Computed properties of ReFeAl (I4mm)

ReFeAl was derived from MnFeAl (I4mm) by replacing Mn by Re.

Method
The geometry is from PBEsol (VASP, 500 eV cutoff) under symmetry constraints. Values from the machine-learned potential SevenNet-l3i5 follow a separate relaxation.

Computing times, on virtual CPUs of a shared Intel Xeon server
Method | k-points | One run
PBEsol (VASP) | 13×13×13 | 44 s on 1 CPU
r2SCAN-L (VASP) | 13×13×13 | 73 s on 1 CPU
SevenNet-l3i5 | n/a | under 1 s on 1 CPU
One run is the wall time to compute the 3-atom cell from scratch, at fixed geometry with those k-points, plus any analysis of its bands, orbitals and charges, which differs between methods.

The properties listed below are for a state with no moment on Fe. The Fermi velocity is from interpolated bands, which at times puts it 10 to 20% too low. The density of states is a broadened average over interpolated bands, and can be 20% or more from the value at the Fermi level itself.

Structure
The crystal is tetragonal (I4mm). Its primitive cell in JSON:
{"lattice_angstrom": [[0.0, -2.7694, 0.0], [-2.7694, 0.0, 0.0], [1.3847, -1.3847, -4.8966]], "species": ["Al", "Re", "Fe"], "fractional": [[0.6871, 0.3129, 0.6257], [0.999, 0.001, 0.002], [0.3412, 0.6588, 0.3175]]}

Properties
Formation energy (eV/atom): PBEsol gives −0.251, SevenNet-l3i5 gives −0.322
Volume per atom (Å³): PBEsol gives 12.52, SevenNet-l3i5 gives 12.81
Bulk modulus (GPa): SevenNet-l3i5 gives 145
Density of states at E_F (states/eV per atom): PBEsol gives 0.91
Mean Fermi velocity (10⁵ m/s): PBEsol gives 1.7

It has no band gap in PBEsol, and the states at the Fermi level are mainly Fe d and Re d.

Stability
At 0 K, SevenNet-l3i5 finds it unstable, with imaginary vibration in a supercell of 24 atoms (down to 36i cm⁻¹).